Relaxed structures: Sc4Ru3Pd

One point defect at a time was put into Sc4Ru3Pd: Ru vacancy (site 2 of 3); Pd vacancy. The perfect cell has 32 atoms. Its lattice was held, and the atoms relaxed.

Sc4Ru3Pd (P4/mmm), relaxed in r2SCAN+rVV10:
{"group": "P4/mmm", "cell": {"a": 4.521, "c": 6.418}, "sites": [["Pd", "1d", 0.5, 0.5, 0.5], ["Ru", "1a", 0, 0, 0], ["Ru", "1b", 0, 0, 0.5], ["Ru", "1c", 0.5, 0.5, 0], ["Sc", "4i", 0, 0.5, 0.2436]]}

A neutral Ru vacancy (site 2 of 3) in Sc4Ru3Pd (P4/mmm), 32-atom cell, relaxed in r2SCAN:
{"group": "I4/mmm", "cell": {"a": 9.071, "c": 12.884}, "sites": [["Pd", "8h", 0.2483, 0.2483, 0.5], ["Ru", "2b", 0, 0, 0.5], ["Ru", "4c", 0, 0.5, 0], ["Ru", "4d", 0, 0.5, 0.25], ["Ru", "4e", 0, 0, 0.2497], ["Ru", "8f", 0.25, 0.25, 0.25], ["Sc", "16n", 0, 0.2496, 0.3721], ["Sc", "16n", 0, 0.2525, 0.1303]]}

A neutral Ru vacancy (site 2 of 3) in Sc4Ru3Pd (P4/mmm), 32-atom cell, relaxed in PBEsol:
{"group": "I4/mmm", "cell": {"a": 8.993, "c": 12.772}, "sites": [["Pd", "8h", 0.2479, 0.2479, 0.5], ["Ru", "2b", 0, 0, 0.5], ["Ru", "4c", 0, 0.5, 0], ["Ru", "4d", 0, 0.5, 0.25], ["Ru", "4e", 0, 0, 0.2501], ["Ru", "8f", 0.25, 0.25, 0.25], ["Sc", "16n", 0, 0.2497, 0.3721], ["Sc", "16n", 0, 0.2519, 0.1298]]}

A neutral Ru vacancy (site 2 of 3) in Sc4Ru3Pd (P4/mmm), 32-atom cell, relaxed in r2SCAN+rVV10:
{"group": "I4/mmm", "cell": {"a": 9.041, "c": 12.836}, "sites": [["Pd", "8h", 0.2482, 0.2482, 0.5], ["Ru", "2b", 0, 0, 0.5], ["Ru", "4c", 0, 0.5, 0], ["Ru", "4d", 0, 0.5, 0.25], ["Ru", "4e", 0, 0, 0.2497], ["Ru", "8f", 0.25, 0.25, 0.25], ["Sc", "16n", 0, 0.2497, 0.3721], ["Sc", "16n", 0, 0.2521, 0.1299]]}

A neutral Pd vacancy in Sc4Ru3Pd (P4/mmm), 32-atom cell, relaxed in r2SCAN:
{"group": "I4/mmm", "cell": {"a": 9.071, "c": 12.884}, "sites": [["Pd", "2a", 0, 0, 0], ["Pd", "4c", 0, 0.5, 0], ["Ru", "4d", 0, 0.5, 0.25], ["Ru", "4e", 0, 0, 0.2485], ["Ru", "8f", 0.25, 0.25, 0.25], ["Ru", "8h", 0.2478, 0.2478, 0], ["Sc", "16n", 0, 0.2457, 0.374], ["Sc", "16n", 0, 0.2519, 0.1293]]}

A neutral Pd vacancy in Sc4Ru3Pd (P4/mmm), 32-atom cell, relaxed in PBEsol:
{"group": "I4/mmm", "cell": {"a": 8.993, "c": 12.772}, "sites": [["Pd", "2b", 0, 0, 0.5], ["Pd", "4c", 0, 0.5, 0], ["Ru", "4d", 0, 0.5, 0.25], ["Ru", "4e", 0, 0, 0.2518], ["Ru", "8f", 0.25, 0.25, 0.25], ["Ru", "8h", 0.2476, 0.2476, 0.5], ["Sc", "16n", 0, 0.2456, 0.1258], ["Sc", "16n", 0, 0.2518, 0.3709]]}

A neutral Pd vacancy in Sc4Ru3Pd (P4/mmm), 32-atom cell, relaxed in r2SCAN+rVV10:
{"group": "I4/mmm", "cell": {"a": 9.041, "c": 12.836}, "sites": [["Pd", "2b", 0, 0, 0.5], ["Pd", "4c", 0, 0.5, 0], ["Ru", "4d", 0, 0.5, 0.25], ["Ru", "4e", 0, 0, 0.2517], ["Ru", "8f", 0.25, 0.25, 0.25], ["Ru", "8h", 0.2477, 0.2477, 0.5], ["Sc", "16n", 0, 0.2455, 0.1258], ["Sc", "16n", 0, 0.2519, 0.3707]]}
